Relaxed structures: PtNi2Ga

Hydrostatic pressure was applied to PtNi2Ga. The atoms and the lattice relaxed at each pressure.

PtNi2Ga (I-4m2), relaxed in PBEsol (VASP):
{"group": "I-4m2", "cell": {"a": 3.732, "c": 7.082}, "sites": [["Ga", "2c", 0, 0.5, 0.25], ["Ni", "2a", 0, 0, 0], ["Ni", "2d", 0, 0.5, 0.75], ["Pt", "2b", 0, 0, 0.5]]}

PtNi2Ga (I-4m2), at 2.5 GPa, relaxed in r2SCAN (VASP):
{"group": "I-4m2", "cell": {"a": 3.741, "c": 7.05}, "sites": [["Ga", "2c", 0, 0.5, 0.25], ["Ni", "2a", 0, 0, 0], ["Ni", "2d", 0, 0.5, 0.75], ["Pt", "2b", 0, 0, 0.5]]}

PtNi2Ga (I-4m2), at 2.5 GPa, relaxed in PBEsol (VASP):
{"group": "I-4m2", "cell": {"a": 3.717, "c": 7.06}, "sites": [["Ga", "2c", 0, 0.5, 0.25], ["Ni", "2a", 0, 0, 0], ["Ni", "2d", 0, 0.5, 0.75], ["Pt", "2b", 0, 0, 0.5]]}

PtNi2Ga (I-4m2), at 5 GPa, relaxed in r2SCAN (VASP):
{"group": "I-4m2", "cell": {"a": 3.727, "c": 7.029}, "sites": [["Ga", "2c", 0, 0.5, 0.25], ["Ni", "2a", 0, 0, 0], ["Ni", "2d", 0, 0.5, 0.75], ["Pt", "2b", 0, 0, 0.5]]}

PtNi2Ga (I-4m2), at 5 GPa, relaxed in PBEsol (VASP):
{"group": "I-4m2", "cell": {"a": 3.703, "c": 7.04}, "sites": [["Ga", "2c", 0, 0.5, 0.25], ["Ni", "2a", 0, 0, 0], ["Ni", "2d", 0, 0.5, 0.75], ["Pt", "2b", 0, 0, 0.5]]}

PtNi2Ga (I-4m2), at 7.5 GPa, relaxed in r2SCAN (VASP):
{"group": "I-4m2", "cell": {"a": 3.713, "c": 7.01}, "sites": [["Ga", "2c", 0, 0.5, 0.25], ["Ni", "2a", 0, 0, 0], ["Ni", "2d", 0, 0.5, 0.75], ["Pt", "2b", 0, 0, 0.5]]}

PtNi2Ga (I-4m2), at 7.5 GPa, relaxed in PBEsol (VASP):
{"group": "I-4m2", "cell": {"a": 3.69, "c": 7.02}, "sites": [["Ga", "2c", 0, 0.5, 0.25], ["Ni", "2a", 0, 0, 0], ["Ni", "2d", 0, 0.5, 0.75], ["Pt", "2b", 0, 0, 0.5]]}

PtNi2Ga (I-4m2), at 10 GPa, relaxed in r2SCAN (VASP):
{"group": "I-4m2", "cell": {"a": 3.7, "c": 6.992}, "sites": [["Ga", "2c", 0, 0.5, 0.25], ["Ni", "2a", 0, 0, 0], ["Ni", "2d", 0, 0.5, 0.75], ["Pt", "2b", 0, 0, 0.5]]}

PtNi2Ga (I-4m2), at 10 GPa, relaxed in PBEsol (VASP):
{"group": "I-4m2", "cell": {"a": 3.677, "c": 7.001}, "sites": [["Ga", "2c", 0, 0.5, 0.25], ["Ni", "2a", 0, 0, 0], ["Ni", "2d", 0, 0.5, 0.75], ["Pt", "2b", 0, 0, 0.5]]}
